Computed properties of MgAu5P (P4/mmm)

This crystal was built from MgPt5P (P4/mmm) by replacing Pt by Au.

We optimised the atoms and lattice with plane-wave r2SCAN in VASP, keeping the symmetry. For comparison we relaxed it with PBEsol (Quantum ESPRESSO), the machine-learned potential SevenNet-l3i5 and MS-B86bl (VASP).

Computing times, on virtual CPUs of a shared AMD EPYC server
Method | k-points | One run
r2SCAN (VASP) | 9×9×5 | not given
r2SCAN (GPAW) | 9×9×5 | 2.6 min on 4 CPUs
PBEsol (Quantum ESPRESSO) | 9×9×5 | not given
LAK (VASP) | 9×9×5 | not given
MS-B86bl (VASP) | 9×9×5 | not given
HSE06 (VASP) | 10×10×6 | not given
SevenNet-l3i5 | n/a | under 1 s on 1 CPU
One run is the wall time to compute the 7-atom cell from scratch, at fixed geometry with those k-points, plus any analysis of its bands, orbitals and charges, which differs between methods. HSE06 (VASP) takes its exact exchange from every second k-point along each axis.

The formation energy's elemental references include orthorhombic P. MS-B86bl is a meta-GGA “made simple”, meant for molecules on metals. The density of states is a broadened average over interpolated bands, and can be 20% or more from the value at the Fermi level itself.

The crystal is tetragonal (P4/mmm). Its primitive cell in extended XYZ format, in Å:
7
Lattice="4.1805 0 0 0 4.1805 0 0 0 7.1297" pbc="T T T"
Mg 0 0 0
P 2.09 2.09 3.565
Au 2.09 2.09 0
Au 0 2.09 1.987
Au 0 2.09 5.143
Au 2.09 0 1.987
Au 2.09 0 5.143

At 0 K, SevenNet-l3i5 finds it unstable, with imaginary vibration at the zone centre (down to 56i cm⁻¹).

Property | Method and value
Formation energy (eV/atom) | r2SCAN gives −0.125, PBEsol gives −0.150, SevenNet-l3i5 gives −0.158, MS-B86bl gives −0.159
Volume per atom (Å³) | r2SCAN gives 17.80, PBEsol gives 17.31, SevenNet-l3i5 gives 18.26, MS-B86bl gives 17.43
Bulk modulus (GPa) | SevenNet-l3i5 gives 105
Density of states at E_F (states/eV per atom) | r2SCAN gives 0.32, PBEsol gives 0.33, MS-B86bl gives 0.33

It has no band gap in r2SCAN. It has none in HSE06 either.